Crystal record: Sr4Cr6SO16 (C2)

The starting structure is that of Sr4Al6SO16 (I-43m), with Al replaced by Cr.

VASP relaxed the atoms and the lattice in PBE+U, with PBE PAW potentials (O, S, Cr_pv, Sr_sv), a 520 eV cutoff, Gaussian smearing of 0.05 eV, U = 3.7 eV on Cr d and 4×4×4 k-points along the computed cell's own vectors. r2SCAN was run once at that geometry, with no U, from the same starting spins. Its potential for Cr has the 3p shell in the core. The spins are collinear and spin–orbit coupling is left out, so no moment has an orbital part. An atom's moment is the part within a sphere round it, so the atoms' moments needn't add up to the cell's. In a test, such moments on V to Ni lay typically 0.2 to 0.4 μB from measured ordered moments. In a test, a search of spin orders like the one below ended with antiparallel spins for three in four known antiferromagnets, and with parallel ones for seven in eight ferromagnets.

Computing times, on virtual CPUs of a shared Intel Xeon server
Method | k-points | Work | Runs | Total CPU time
PBE+U (VASP) | 4×4×4 | 1 cell of 27 atoms, relaxed | 38 | 53 h
r2SCAN (VASP) | 4×4×4 | 1 cell of 27 atoms, fixed geometry | 1 | 2.6 h
A total includes any relaxation, mostly from another method's geometry, and further runs for band edges, spin states, other properties or references, whose cells and meshes can differ.

A machine-learned potential finds that the relaxed structure, once disturbed, distorts and gains about 44 meV per atom or more. The PBE+U formation energy is against the pure elements, each relaxed by the same method but with no U on Cr. It includes the fitted corrections of Wang et al. (2021) that the Materials Project uses: −0.687 eV for each O and −1.999 eV for each Cr. In a test on known compounds, such values lay typically 0.05 eV per atom from measured enthalpies, and over 0.18 in one case of ten. It doesn't show whether the crystal is stable against other compounds.

The crystal is monoclinic, C2 (No. 5), with a = 13.519 Å, b = 10.217 Å, c = 9.602 Å, β = 134.6°. These and the sites are of the conventional cell, and the computed one has 27 atoms.

Element | Site | Position | Spin moment in PBE+U (μB) | Spin moment in r2SCAN (μB)
O | 4c | 0.4789, 0.1756, 0.2916 | −0.01 | 0.00
O | 4c | 0.0217, 0.3153, 0.3443 | −0.02 | 0.00
O | 4c | 0.1709, 0.4712, 0.0008 | 0.00 | 0.00
O | 4c | 0.1923, 0.1842, 0.7140 | 0.01 | 0.01
O | 4c | 0.3272, 0.3237, 0.3492 | 0.01 | −0.01
O | 4c | 0.3229, 0.0150, 0.6452 | 0.00 | 0.00
O | 4c | 0.0365, 0.9229, 0.1580 | 0.00 | 0.00
O | 4c | 0.1215, 0.0907, 0.0832 | 0.00 | 0.00
S | 2a | 0, 0.0068, 0 | 0.00 | 0.00
Cr | 4c | 0, 0.4967, 0.7422 | 2.80 | 2.66
Cr | 2b | 0, 0.2421, 1/2 | 2.87 | 2.77
Cr | 4c | 0.2416, 0.0026, 0.7416 | −2.81 | −2.68
Cr | 2b | 0, 0.7433, 1/2 | −2.84 | −2.72
Sr | 4c | 0.2875, 0.2749, 0.5694 | 0.00 | 0.00
Sr | 4c | 0.2258, 0.2311, 0.0063 | 0.00 | 0.00

Net spin moment of the 27-atom cell: PBE+U gives 0.00 μB, r2SCAN gives 0.00 μB
Formation energy: PBE+U gives −2.386 eV/atom
Volume: PBE+U gives 17.48 Å³ per atom

In PBE+U the state given has antiparallel spins that cancel, and a gap at the computed k-points. Its spins started with sizes of 4 μB on Cr. The crystal was first relaxed from a start with parallel spins, and two other patterns of signs were then tried at that geometry. The lower lay 46 meV per atom of Cr below the first state, so it was relaxed in its turn and is the one given. The first had parallel spins, with a net moment of 18.00 μB for this cell. An order that wasn't tried may lie lower. The relaxation kept the symmetry of the atoms and their starting spins. Any distortions of under 0.02 Å were then averaged out. The crystal started in the space group I-43m and ended in C2. That change may belong to this one state at 0 K, and need not be seen in a sample.